Computed properties of TiCo2Al2 (R3m)

The starting structure is that of Al (Fm-3m), with 2/5 of the Al replaced by Co and 1/5 of the Al replaced by Ti in one ordered arrangement.

We optimised the atoms and lattice with plane-wave PBEsol in VASP, keeping the symmetry. We then ran r2SCAN (VASP) on the result. For comparison we relaxed it with the machine-learned potential PET-OMat-S.

Computing times, on virtual CPUs of a shared Intel Xeon server
Method | k-points | One run
PBEsol (VASP) | 16×16×16 | not given
r2SCAN (VASP) | 16×16×16 | not given
PET-OMat-S | n/a | under 1 s on 1 CPU
PBEsol+DMFT (w2dynamics) | 14×14×14 | 12 min on 8 CPUs
One run is the wall time to compute the 5-atom cell from scratch, at fixed geometry with those k-points, plus any analysis of its bands, orbitals and charges, which differs between methods. DMFT's k-points and times are for primitive cells, which can have fewer atoms, and one run covers its bands and all the iterations of its loop.

The density of states is a broadened average over interpolated bands, and can be 20% or more from the value at the Fermi level itself. Bulk TiCo2Al2 was computed with parallel spins. At its relaxed geometry under PBEsol, one antiparallel start ends within 15 meV per magnetic atom, so the true order is left open.

The crystal is trigonal (R3m). Its primitive cell in fractional coordinates:
a, b, c = 2.74, 2.74, 10.118 Å; α, β, γ = 90°, 97.78°, 120°
Al 0.3982 0.1991 0.5973
Al 0.8141 0.4071 0.2212
Ti 0.9878 0.9939 0.9817
Co 0.1939 0.597 0.7909
Co 0.606 0.803 0.409

Formation energy (eV/atom): PBEsol gives −0.181, PET-OMat-S gives −0.176
Spin moment per atom (μB): PBEsol gives 0.23, r2SCAN gives 0.38
Volume per atom (Å³): PBEsol gives 13.00, PET-OMat-S gives 13.41
Density of states at E_F (states/eV per atom): PBEsol gives 0.95, r2SCAN gives 0.87

It has no band gap in PBEsol, and the states at the Fermi level are mainly Co d and Ti d. The force field EAM disagrees on the volume per atom, giving 14.59 Å³. Dynamical mean-field theory (PBEsol+DMFT in w2dynamics; U = 7.3 eV and J = 0.88 eV on Co d; U = 3.7 eV and J = 0.57 eV on Ti d) describes the paramagnet at 600 K. Such results depend on U and J. The paramagnet is a Fermi liquid. It has a mass enhancement of 1.6 and no large unscreened d moment.

At 0 K, PET-OMat-S finds almost no stiffness against one strain.